Computed properties of La3FeBi (R3m)

The starting structure is a calculated one from the Open Quantum Materials Database.

How was it computed?
We optimised the atoms and lattice with plane-wave r2SCAN in our DFT code, keeping the symmetry. For comparison we relaxed it with the hybrid HSE06 (our DFT code), PBEsol (our DFT code) and the hybrid HSE12s+SOC (our DFT code).

Computing times, on virtual CPUs of a shared AMD EPYC server
Method | k-points | One run
r2SCAN (our DFT code) | 7×7×7 | 55 s on 1 CPU
r2SCAN (VASP) | 7×7×7 | not given
PBEsol (our DFT code) | 7×7×7 | 38 s on 1 CPU
r2SCAN (our DFT code, second run) | 7×7×7 | 40 s on 1 CPU
HSE06 (our DFT code) | 6×6×6 | 74 s on 4 CPUs
HSE12s+SOC (our DFT code) | 6×6×6 | 3.7 min on 16 CPUs
PBEsol+DMFT (w2dynamics) | 6×6×6 | not given
One run is the wall time to compute the 5-atom cell from scratch, at fixed geometry with those k-points, plus any analysis of its bands, orbitals and charges, which differs between methods. DMFT's k-points and times are for primitive cells, which can have fewer atoms, and one run covers its bands and all the iterations of its loop.

The properties listed below are for a state with no moment on Fe. HSE06 tends to make a metal's bands too wide and its moments too large, so a GGA is often nearer to measurement. HSE12s+SOC tends to make a metal's bands too wide and its moments too large, so a GGA is often nearer to measurement. HSE12s is a refit of the screened hybrid HSE06, with more exact exchange of half the range. The density of states is a broadened average over interpolated bands, and can be 20% or more from the value at the Fermi level itself.

Where are the atoms?
The crystal is trigonal (R3m). Its primitive cell in extended XYZ format, in Å:
5
Lattice="0 4.2884 3.0704 -3.7139 -2.1442 3.0704 3.7139 -2.1442 3.0704" pbc="T T T"
Fe 0 0 1.279
La -1.876 -1.083 3.088
La 1.876 -1.083 3.088
La 0 2.166 3.088
Bi 0 0 6.11

What does the calculation predict?
Formation energy (eV/atom): r2SCAN gives −0.427, HSE06 gives −0.218, PBEsol gives −0.464
Volume per atom (Å³): r2SCAN gives 29.34, HSE06 gives 29.18, PBEsol gives 28.01, HSE12s+SOC gives 29.27
Density of states at E_F (states/eV per atom): r2SCAN gives 0.80, HSE06 gives 0.68, PBEsol gives 0.87, HSE12s+SOC gives 0.67
Highest phonon at Γ (cm⁻¹): r2SCAN gives 131, HSE06 gives 138

It has no band gap in r2SCAN. It has none in HSE06 or HSE12s+SOC either. Dynamical mean-field theory (PBEsol+DMFT in w2dynamics; U = 6.6 eV and J = 0.82 eV on Fe d; no 4f states) describes the paramagnet at 600 K. Such results depend on U and J. The paramagnet is a Fermi liquid. It has a mass enhancement of 1.1 and no large unscreened d moment.

What is known of its stability?
At 0 K, r2SCAN finds it unstable, with imaginary vibration at the zone centre (down to 51i cm⁻¹), though local-orbital AM05 in the program SIESTA finds no imaginary vibration at the zone centre.